ZrNiGe (P-62m)

The starting structure is a calculated one from the Alexandria database (agm003601522).

Method
The geometry is from r2SCAN (our DFT code, 500 eV cutoff) under symmetry constraints. Single-point runs followed with the hybrid HSE06 (our DFT code) and the hybrid HISS+SOC (our DFT code). Values from PBEsol (our DFT code) follow a separate relaxation.

Computing times, on virtual CPUs of a shared AMD EPYC server
Method | k-points | One run
r2SCAN (our DFT code) | 6×6×8 | 47 s on 1 CPU
r2SCAN (GPAW) | 6×6×8 | not given
PBEsol (our DFT code) | 6×6×8 | 31 s on 1 CPU
SCAN+rVV10 (VASP) | 6×6×8 | not given
LAK (VASP) | 6×6×8 | not given
HSE06 (our DFT code) | 6×6×8 | 1.9 min on 8 CPUs
HISS+SOC (our DFT code) | 6×6×8 | 4.8 min on 16 CPUs
One run is the wall time to compute the 9-atom cell from scratch, at fixed geometry with those k-points, plus any analysis of its bands, orbitals and charges, which differs between methods.

The properties listed below are for a state with no moment on Ni. HSE06 tends to make a metal's bands too wide and its moments too large, so a GGA is often nearer to measurement. HISS+SOC tends to make a metal's bands too wide and its moments too large, so a GGA is often nearer to measurement. HISS is a doubly range-separated hybrid on PBE, with exact exchange only at middle range. The density of states is a broadened average over interpolated bands, and can be 20% or more from the value at the Fermi level itself.

Structure
The crystal is hexagonal (P-62m). Its primitive cell in extended XYZ format, in Å:
9
Lattice="6.4925 0 0 -3.2462 5.6226 0 0 0 3.84" pbc="T T T"
Ni 4.886 0 1.92
Ni 0.803 1.391 1.92
Ni -2.443 4.232 1.92
Ge 0 0 0
Ge 0 3.748 1.92
Ge 3.246 1.874 1.92
Zr 2.712 0 0
Zr 1.89 3.274 0
Zr -1.356 2.349 0

Properties
Property | Method and value
Formation energy (eV/atom) | r2SCAN gives −0.762, PBEsol gives −0.805
Volume per atom (Å³) | r2SCAN gives 15.58, PBEsol gives 15.25
Bulk modulus (GPa) | PBEsol gives 165
Density of states at E_F (states/eV per atom) | r2SCAN gives 0.49, HSE06 gives 0.28, PBEsol gives 0.54, HISS+SOC gives 0.25
Shear modulus (GPa) | PBEsol gives 76
Debye temperature from elasticity (K) | PBEsol gives 410
Highest phonon at Γ (cm⁻¹) | PBEsol gives 288

It has no band gap in r2SCAN, and the states at the Fermi level are mainly Ni d and Zr d. It has none in HSE06 or HISS+SOC either.

Stability
At 0 K, PBEsol finds no imaginary vibration in a supercell of 144 atoms.